Relaxed structures: Co4Ni

Films of Co4Ni with (100) faces were cut to different thicknesses. Each has the bulk's composition, and bare surfaces. Indices refer to the conventional cell of the ordered crystal (C2/m). On the cubic axes of the simpler crystal in which Co and Ni aren't told apart, (100) is of the type {211}. The in-plane lattice was held at the bulk's, and all atoms relaxed.

The (100) surface of Co4Ni (C2/m), 3.5 Å film, spin-polarized, relaxed in PBEsol (VASP):
5
Lattice="5.9995 0 0 0 2.4387 0 0 0 15.8088" pbc="T T F"
Co 5.973 0 6.603
Co 4.01 1.219 7.226
Ni 1.989 0 7.904
Co 5.967 1.219 8.583
Co 4.004 0 9.206

The (100) surface of Co4Ni (C2/m), 7.1 Å film, spin-polarized, relaxed in PBEsol (VASP):
10
Lattice="5.9995 0 0 0 2.4387 0 0 0 19.349" pbc="T T F"
Co 5.899 0 6.599
Co 3.969 1.219 7.301
Ni 1.966 0 7.837
Co 5.985 1.219 8.603
Co 3.989 0 9.356
Co 1.977 1.219 9.993
Co 5.981 0 10.746
Ni 4 1.219 11.512
Co 1.997 0 12.048
Co 0.067 1.219 12.75

The (100) surface of Co4Ni (C2/m), 10.6 Å film, spin-polarized, relaxed in PBEsol (VASP):
15
Lattice="5.9995 0 0 0 2.4387 0 0 0 22.8892" pbc="T T F"
Co 5.925 0 6.603
Co 3.984 1.219 7.273
Ni 1.977 0 7.848
Co 5.989 1.219 8.619
Co 3.996 0 9.317
Co 1.977 1.219 10.01
Co 5.98 0 10.759
Ni 3.977 1.219 11.445
Co 1.974 0 12.13
Co 5.978 1.219 12.879
Co 3.959 0 13.572
Co 1.966 1.219 14.27
Ni 5.978 0 15.041
Co 3.971 1.219 15.616
Co 2.03 0 16.286
